Relaxed structures from a DFT study of Nb on Ge's site in GeTe (R3m)

They can include metastable forms and reference structures, such as a clean host or a free molecule. Learned potentials proposed many of the starting structures, and made any amorphous part.

A periodic cell (Ge24NbTe25, charge -2, atomic moments summing to 0.7 μB), relaxed in r2SCAN+rVV10:
50
Lattice="0 0 -10.8076 10.4285 6.0209 -3.6025 0 -12.0418 -3.6025" pbc="T T T"
Ge 8.485 -4.824 -14.521
Ge 6.218 -8.443 -14.427
Te 6.227 1.248 -12.96
Te 4.155 -9.615 -12.882
Te 6.189 -6.065 -12.884
Te 1.991 -6.031 -12.873
Te 4.123 -2.39 -12.864
Te 8.338 -2.411 -12.94
Te 10.405 1.179 -12.923
Te 8.412 4.805 -12.818
Te 0.077 -9.762 -12.67
Ge 0.032 -7.16 -10.954
Ge 4.203 -7.161 -10.935
Ge 6.109 -3.509 -10.926
Ge 8.301 -0.076 -10.917
Ge 2.073 -3.604 -10.847
Ge 4.129 -0.029 -10.837
Te 8.463 -4.942 -9.844
Te 1.882 -1.078 -9.502
Te 2.115 -8.417 -9.374
Te 8.304 2.316 -9.387
Te 6.225 -8.37 -9.264
Te 4.144 -4.732 -9.307
Te 6.179 -1.183 -9.33
Te 10.381 -1.221 -9.315
Ge 8.501 4.738 -7.623
Ge 0.096 -9.554 -7.489
Ge 4.351 -9.483 -7.456
Nb 9.95 -5.697 -7.511
Ge 8.649 -3.379 -7.432
Ge 0.039 -2.471 -7.288
Ge 2.206 1.215 -7.301
Ge 2.021 -6.053 -7.184
Ge 6.96 -5.7 -7.247
Ge 4.195 -2.482 -7.163
Ge 6.229 1.25 -7.16
Ge 10.313 1.152 -7.133
Te 2.075 -3.615 -5.693
Te 0.07 -0.054 -5.723
Te 10.351 3.761 -5.668
Te 1.807 -10.815 -5.605
Te 4.09 -7.217 -5.605
Te 4.203 0.012 -5.608
Te 8.314 0.046 -5.623
Te 6.155 -3.624 -5.471
Ge 2.232 -8.312 -3.785
Ge 4.266 -4.83 -3.748
Ge 8.315 2.267 -3.74
Ge 6.219 -1.227 -3.597
Ge 2.034 -1.147 -3.568
